KBeSb (P63mc)

This crystal was modelled from KSnSb (P63mc) by replacing Sn by Zn, then replacing Zn by Be.

Structure relaxed by PBEsol in the program VASP. Also run on that structure: the hybrid HSE06@PBE (GPAW) and r2SCAN+rVV10 (VASP). Relaxed separately: the machine-learned potential PET-OMat-S.

Computing times, on virtual CPUs of a shared server
Method | k-points | One run
PBEsol (VASP) | 6×6×2 | not given
r2SCAN+rVV10 (VASP) | 6×6×2 | not given
HSE06@PBE (GPAW) | 3×3×1 | 19 s on 2 CPUs
PET-OMat-S | n/a | under 1 s on 1 CPU
One run is the wall time to compute the 6-atom cell from scratch, at fixed geometry with those k-points, plus any analysis of its bands, orbitals and charges, which differs between methods.

A machine-learned potential finds that this structure, once disturbed, distorts and gains at least 103 meV per atom.

The crystal is hexagonal (P63mc). Its primitive cell in POSCAR format:
KBeSb
1.0
4.205 0 0
-2.1025 3.6416 0
0 0 11.7985
K Be Sb
2 2 2
Direct
0.3333 0.6667 0.0179
0.6667 0.3333 0.5179
0 0 0.2362
0 0 0.7362
0.3333 0.6667 0.7304
0.6667 0.3333 0.2304

Be has 3 Sb at 2.43 Å.

At 0 K, PBEsol finds it unstable, with imaginary vibration at the zone centre (down to 28i cm⁻¹).

Property | Method and value
Band gap (eV) | PBEsol gives 0.56, HSE06@PBE gives 1.18, r2SCAN+rVV10 gives 0.79
Formation energy (eV/atom) | PBEsol gives −0.108, PET-OMat-S gives −0.130
Volume per atom (Å³) | PBEsol gives 30.11, PET-OMat-S gives 31.22
Harmonic-mean electron mass (m_e) | PBEsol gives 0.247
Harmonic-mean hole mass (m_e) | PBEsol gives 0.31
Highest TO phonon at Γ (cm⁻¹) | PBEsol gives 498, PET-OMat-S gives 481

In PBEsol the gap is direct; the valence edge is mainly Sb p and Be p.